Relaxed structures: GeSe

In GeSe, every Se atom was replaced by S or Te. Each began in the structure of GeSe, and the atoms and the lattice relaxed within its symmetry.

GeTe (Cmcm), unstable to distortion according to a learned potential, relaxed in rev-vdW-DF2 (VASP):
{"group": "Cmcm", "cell": {"a": 4.233, "b": 12.202, "c": 4.302}, "sites": [["Ge", "4c", 0, 0.1457, 0.25], ["Te", "4c", 0, 0.3697, 0.25]]}

GeS (Cmcm), held on the lattice of GeSe, relaxed in rev-vdW-DF2 (VASP):
{"group": "Cmcm", "cell": {"a": 4.017, "b": 11.285, "c": 4.052}, "sites": [["Ge", "4c", 0, 0.1433, 0.25], ["S", "4c", 0, 0.3527, 0.25]]}
